Relaxed structures: FeNbO4

Films of FeNbO4 with (010) faces were cut to different thicknesses. Each has the bulk's composition, and bare surfaces. Indices refer to the conventional cell of the ordered crystal (Cmmm). On the tetragonal axes of the simpler crystal in which Fe and Nb aren't told apart, (010) is of the type {110}. The in-plane lattice was held at the bulk's, and all atoms relaxed.

The (010) surface of FeNbO4 (Cmmm), 6.7 Å film, spin-polarized, not the ground state, relaxed in PBEsol (VASP):
12
Lattice="3.0234 0 0 0 6.5234 0 0 0 18.9436" pbc="T T F"
O 1.512 3.262 6.411
Nb 0 3.262 7.571
O 0 1.272 7.721
O 0 5.251 7.721
Fe 1.512 0 8.064
O 1.512 3.262 8.993
O 1.512 0 9.951
Fe 1.512 3.262 10.88
O 0 1.989 11.223
O 0 4.534 11.223
Nb 0 0 11.373
O 1.512 0 12.533

The (010) surface of FeNbO4 (Cmmm), 10.1 Å film, spin-polarized, not the ground state, relaxed in PBEsol (VASP):
18
Lattice="3.0234 0 0 0 6.5234 0 0 0 22.2947" pbc="T T F"
O 1.512 3.262 6.543
O 0 1.244 7.682
Nb 0 3.262 7.718
O 0 5.279 7.682
Fe 1.512 0 7.899
O 1.512 3.262 9.105
O 1.512 0 9.844
Nb 0 0 11.147
O 0 1.947 11.147
Fe 1.512 3.262 11.147
O 0 4.576 11.147
O 1.512 0 12.45
O 1.512 3.262 13.19
Fe 1.512 0 14.396
O 0 1.244 14.613
Nb 0 3.262 14.577
O 0 5.279 14.613
O 1.512 3.262 15.752

The (010) surface of FeNbO4 (Cmmm), 13.4 Å film, spin-polarized, not the ground state, relaxed in PBEsol (VASP):
24
Lattice="3.0234 0 0 0 6.5234 0 0 0 25.6458" pbc="T T F"
O 1.512 3.262 6.428
Nb 0 3.262 7.595
O 0 1.259 7.678
O 0 5.264 7.678
Fe 1.512 0 7.974
O 1.512 3.262 9.001
O 1.512 0 9.885
Fe 1.512 3.262 10.942
O 0 1.961 11.106
O 0 4.562 11.106
Nb 0 0 11.246
O 1.512 0 12.485
O 1.512 3.262 13.161
Nb 0 3.262 14.399
O 0 1.301 14.539
O 0 5.223 14.539
Fe 1.512 0 14.704
O 1.512 3.262 15.761
O 1.512 0 16.645
Fe 1.512 3.262 17.672
O 0 2.003 17.968
O 0 4.521 17.968
Nb 0 0 18.051
O 1.512 0 19.217
